KBaAu2Al2 (Cm)

This crystal was built from KEuAu2Al2 (Cm; itself made from SrZn2 by substitution) by replacing Eu by Ba.

How was it computed?
Structure relaxed by PBE in a DFT program. Relaxed separately: the machine-learned potential PET-OMat-S.

Computing times, on virtual CPUs of a shared Intel Xeon (Granite Rapids) server
Method | k-points | One run
PBE | 9×9×7 | 2.5 min on 1 CPU
PET-OMat-S | n/a | under 1 s on 1 CPU
One run is the wall time to compute the 6-atom cell from scratch, at fixed geometry with those k-points, plus any analysis of its bands, orbitals and charges, which differs between methods.

The density of states is a broadened average over interpolated bands, and can be 20% or more from the value at the Fermi level itself.

Where are the atoms?
The crystal is monoclinic (Cm). Its primitive cell in fractional coordinates:
a, b, c = 6.246, 6.246, 8.127 Å; α, β, γ = 131.73°, 131.73°, 47.98°
Al 0.0967 0.0967 0.4319
Al 0.5959 0.5959 0.2678
K 0.7339 0.7339 0.813
Ba 0.2275 0.2275 0.1456
Au 0.9215 0.9215 0.525
Au 0.4246 0.4246 0.8167

What does the calculation predict?
Method | Formation energy (eV/atom) | Volume per atom (Å³) | Bulk modulus (GPa) | Density of states at E_F (states/eV per atom)
PBE | −0.350 | 26.89 | n/a | 0.41
PET-OMat-S | −0.338 | 26.86 | 32 | n/a

It has no band gap in PBE. r2SCAN in a DFT program has no result, as it didn't converge within the allowed steps.

What is known of its stability?
At 0 K, PET-OMat-S finds no imaginary vibration in a supercell of 48 atoms.